Relaxed structures: Ti2TaNbCu8

Biaxial strain was applied to Ti2TaNbCu8 in the (010) plane. Positive strain is tensile. Indices refer to the conventional cell of the ordered crystal (C2/m). The atoms and the rest of the lattice relaxed, so that the only stress is the imposed one.

Ti2TaNbCu8 (C2/m), relaxed in PBEsol:
{"group": "C2/m", "cell": {"a": 8.432, "b": 5.065, "c": 8.431, "beta": 120.0}, "sites": [["Cu", "8j", 0.1665, 0.2498, 0.333], ["Cu", "8j", 0.1669, 0.2493, 0.8337], ["Nb", "2d", 0, 0.5, 0.5], ["Ta", "2b", 0, 0.5, 0], ["Ti", "2a", 0, 0, 0], ["Ti", "2c", 0, 0, 0.5]]}

Ti2TaNbCu8 (C2/m), -2% biaxial strain in the (010) plane, relaxed in r2SCAN:
{"group": "C2/m", "cell": {"a": 8.315, "b": 5.156, "c": 8.313, "beta": 120.0}, "sites": [["Cu", "8j", 0.1665, 0.2496, 0.333], ["Cu", "8j", 0.1669, 0.2488, 0.8338], ["Nb", "2d", 0, 0.5, 0.5], ["Ta", "2b", 0, 0.5, 0], ["Ti", "2a", 0, 0, 0], ["Ti", "2c", 0, 0, 0.5]]}

Ti2TaNbCu8 (C2/m), -2% biaxial strain in the (010) plane, relaxed in PBEsol:
{"group": "C2/m", "cell": {"a": 8.264, "b": 5.134, "c": 8.262, "beta": 120.0}, "sites": [["Cu", "8j", 0.1665, 0.2495, 0.3331], ["Cu", "8j", 0.1668, 0.2489, 0.8336], ["Nb", "2d", 0, 0.5, 0.5], ["Ta", "2b", 0, 0.5, 0], ["Ti", "2a", 0, 0, 0], ["Ti", "2c", 0, 0, 0.5]]}

Ti2TaNbCu8 (C2/m), -2% biaxial strain in the (010) plane, relaxed in HSE06:
{"group": "C2/m", "cell": {"a": 8.426, "b": 5.091, "c": 8.426, "beta": 119.99}, "sites": [["Cu", "8j", 0.1666, 0.2499, 0.3332], ["Cu", "8j", 0.1669, 0.2493, 0.8337], ["Nb", "2d", 0, 0.5, 0.5], ["Ta", "2b", 0, 0.5, 0], ["Ti", "2a", 0, 0, 0], ["Ti", "2c", 0, 0, 0.5]]}

Ti2TaNbCu8 (C2/m), -1% biaxial strain in the (010) plane, relaxed in r2SCAN:
{"group": "C2/m", "cell": {"a": 8.4, "b": 5.118, "c": 8.398, "beta": 120.0}, "sites": [["Cu", "8j", 0.1665, 0.2498, 0.3329], ["Cu", "8j", 0.1669, 0.249, 0.8338], ["Nb", "2d", 0, 0.5, 0.5], ["Ta", "2b", 0, 0.5, 0], ["Ti", "2a", 0, 0, 0], ["Ti", "2c", 0, 0, 0.5]]}

Ti2TaNbCu8 (C2/m), -1% biaxial strain in the (010) plane, relaxed in PBEsol:
{"group": "C2/m", "cell": {"a": 8.348, "b": 5.097, "c": 8.347, "beta": 120.0}, "sites": [["Cu", "8j", 0.1665, 0.2497, 0.333], ["Cu", "8j", 0.1668, 0.2491, 0.8337], ["Nb", "2d", 0, 0.5, 0.5], ["Ta", "2b", 0, 0.5, 0], ["Ti", "2a", 0, 0, 0], ["Ti", "2c", 0, 0, 0.5]]}

Ti2TaNbCu8 (C2/m), -1% biaxial strain in the (010) plane, relaxed in HSE06:
{"group": "C2/m", "cell": {"a": 8.512, "b": 5.062, "c": 8.511, "beta": 119.99}, "sites": [["Cu", "8j", 0.1666, 0.25, 0.3331], ["Cu", "8j", 0.1669, 0.2495, 0.8337], ["Nb", "2d", 0, 0.5, 0.5], ["Ta", "2b", 0, 0.5, 0], ["Ti", "2a", 0, 0, 0], ["Ti", "2c", 0, 0, 0.5]]}

Ti2TaNbCu8 (C2/m), +1% biaxial strain in the (010) plane, relaxed in r2SCAN:
{"group": "C2/m", "cell": {"a": 8.57, "b": 5.055, "c": 8.568, "beta": 120.0}, "sites": [["Cu", "8j", 0.1665, 0.25, 0.3328], ["Cu", "8j", 0.167, 0.2494, 0.8339], ["Nb", "2d", 0, 0.5, 0.5], ["Ta", "2b", 0, 0.5, 0], ["Ti", "2a", 0, 0, 0], ["Ti", "2c", 0, 0, 0.5]]}

Ti2TaNbCu8 (C2/m), +1% biaxial strain in the (010) plane, relaxed in PBEsol:
{"group": "C2/m", "cell": {"a": 8.517, "b": 5.036, "c": 8.515, "beta": 120.0}, "sites": [["Cu", "8j", 0.1665, 0.25, 0.333], ["Cu", "8j", 0.1669, 0.2494, 0.8338], ["Nb", "2d", 0, 0.5, 0.5], ["Ta", "2b", 0, 0.5, 0], ["Ti", "2a", 0, 0, 0], ["Ti", "2c", 0, 0, 0.5]]}

Ti2TaNbCu8 (C2/m), +1% biaxial strain in the (010) plane, relaxed in HSE06:
{"group": "C2/m", "cell": {"a": 8.684, "b": 5.014, "c": 8.683, "beta": 119.99}, "sites": [["Cu", "8j", 0.1666, 0.2502, 0.333], ["Cu", "8j", 0.167, 0.2498, 0.8339], ["Nb", "2d", 0, 0.5, 0.5], ["Ta", "2b", 0, 0.5, 0], ["Ti", "2a", 0, 0, 0], ["Ti", "2c", 0, 0, 0.5]]}

Ti2TaNbCu8 (C2/m), +2% biaxial strain in the (010) plane, relaxed in r2SCAN:
{"group": "C2/m", "cell": {"a": 8.655, "b": 5.029, "c": 8.652, "beta": 120.0}, "sites": [["Cu", "8j", 0.1664, 0.2501, 0.3328], ["Cu", "8j", 0.1671, 0.2495, 0.834], ["Nb", "2d", 0, 0.5, 0.5], ["Ta", "2b", 0, 0.5, 0], ["Ti", "2a", 0, 0, 0], ["Ti", "2c", 0, 0, 0.5]]}

Ti2TaNbCu8 (C2/m), +2% biaxial strain in the (010) plane, relaxed in PBEsol:
{"group": "C2/m", "cell": {"a": 8.601, "b": 5.011, "c": 8.6, "beta": 120.0}, "sites": [["Cu", "8j", 0.1665, 0.2501, 0.3329], ["Cu", "8j", 0.167, 0.2496, 0.8339], ["Nb", "2d", 0, 0.5, 0.5], ["Ta", "2b", 0, 0.5, 0], ["Ti", "2a", 0, 0, 0], ["Ti", "2c", 0, 0, 0.5]]}

Ti2TaNbCu8 (C2/m), +2% biaxial strain in the (010) plane, relaxed in HSE06:
{"group": "C2/m", "cell": {"a": 8.77, "b": 4.994, "c": 8.769, "beta": 119.99}, "sites": [["Cu", "8j", 0.1665, 0.2503, 0.3329], ["Cu", "8j", 0.1671, 0.2499, 0.834], ["Nb", "2d", 0, 0.5, 0.5], ["Ta", "2b", 0, 0.5, 0], ["Ti", "2a", 0, 0, 0], ["Ti", "2c", 0, 0, 0.5]]}

Ti2TaNbCu8 (C2/m), +2% biaxial strain in the (010) plane, relaxed in HISS:
{"group": "C2/m", "cell": {"a": 8.77, "b": 4.965, "c": 8.77, "beta": 119.99}, "sites": [["Cu", "8j", 0.1665, 0.2504, 0.3328], ["Cu", "8j", 0.1671, 0.2499, 0.834], ["Nb", "2d", 0, 0.5, 0.5], ["Ta", "2b", 0, 0.5, 0], ["Ti", "2a", 0, 0, 0], ["Ti", "2c", 0, 0, 0.5]]}

Ti2TaNbCu8 (C2/m), +2% biaxial strain in the (010) plane, other dimensions held, relaxed in r2SCAN:
{"group": "C2/m", "cell": {"a": 8.655, "b": 5.084, "c": 8.652, "beta": 120.0}, "sites": [["Cu", "8j", 0.1664, 0.2502, 0.3328], ["Cu", "8j", 0.1671, 0.2495, 0.834], ["Nb", "2d", 0, 0.5, 0.5], ["Ta", "2b", 0, 0.5, 0], ["Ti", "2a", 0, 0, 0], ["Ti", "2c", 0, 0, 0.5]]}

Ti2TaNbCu8 (C2/m), +2% biaxial strain in the (010) plane, other dimensions held, relaxed in PBEsol:
{"group": "C2/m", "cell": {"a": 8.601, "b": 5.065, "c": 8.6, "beta": 120.0}, "sites": [["Cu", "8j", 0.1665, 0.2502, 0.3329], ["Cu", "8j", 0.167, 0.2496, 0.8339], ["Nb", "2d", 0, 0.5, 0.5], ["Ta", "2b", 0, 0.5, 0], ["Ti", "2a", 0, 0, 0], ["Ti", "2c", 0, 0, 0.5]]}

Ti2TaNbCu8 (C2/m), +2% biaxial strain in the (010) plane, other dimensions held, relaxed in HSE06:
{"group": "C2/m", "cell": {"a": 8.77, "b": 5.036, "c": 8.769, "beta": 119.99}, "sites": [["Cu", "8j", 0.1665, 0.2504, 0.3329], ["Cu", "8j", 0.1671, 0.2499, 0.834], ["Nb", "2d", 0, 0.5, 0.5], ["Ta", "2b", 0, 0.5, 0], ["Ti", "2a", 0, 0, 0], ["Ti", "2c", 0, 0, 0.5]]}
